Relaxed structures: AlSb

One point defect at a time was put into AlSb: Al vacancy; Sb-on-Al antisite; Sb vacancy. The perfect cell has 54 atoms. Its lattice was held, and the atoms relaxed.

A neutral Al vacancy in AlSb (F-43m), 54-atom cell, relaxed in PBEsol:
{"group": "F-43m", "cell": {"a": 18.471}, "sites": [["Al", "16e", 0.1666, 0.1666, 0.3334], ["Al", "16e", 0.1666, 0.1666, 0.6666], ["Al", "24f", 0, 0, 0.3328], ["Al", "48h", 0.0015, 0.164, 0.836], ["Sb", "4c", 0.25, 0.25, 0.25], ["Sb", "16e", 0.0747, 0.0747, 0.9253], ["Sb", "16e", 0.0832, 0.0832, 0.5832], ["Sb", "24g", 0.0832, 0.25, 0.75], ["Sb", "48h", 0.0833, 0.0833, 0.2493]]}

A neutral Sb-on-Al antisite in AlSb (F-43m), 54-atom cell, relaxed in PBEsol:
{"group": "F-43m", "cell": {"a": 18.471}, "sites": [["Al", "16e", 0.1666, 0.1666, 0.6666], ["Al", "16e", 0.1667, 0.1667, 0.3333], ["Al", "24f", 0, 0, 0.3335], ["Al", "48h", 0.0009, 0.1681, 0.1681], ["Sb", "4a", 0, 0, 0], ["Sb", "4c", 0.25, 0.25, 0.25], ["Sb", "16e", 0.0833, 0.0833, 0.5833], ["Sb", "16e", 0.091, 0.091, 0.909], ["Sb", "24g", 0.0834, 0.25, 0.75], ["Sb", "48h", 0.0833, 0.0833, 0.2502]]}

A neutral Sb vacancy in AlSb (F-43m), 54-atom cell, spin-polarized, relaxed in PBEsol:
{"group": "F-43m", "cell": {"a": 18.471}, "sites": [["Al", "4d", 0.25, 0.25, 0.75], ["Al", "16e", 0.0742, 0.0742, 0.0742], ["Al", "16e", 0.083, 0.417, 0.083], ["Al", "24g", 0.0835, 0.25, 0.25], ["Al", "48h", 0.0835, 0.0835, 0.7505], ["Sb", "16e", 0.1664, 0.1664, 0.3336], ["Sb", "16e", 0.1667, 0.1667, 0.6667], ["Sb", "24f", 0, 0, 0.3329], ["Sb", "48h", 0.0006, 0.1642, 0.1642]]}
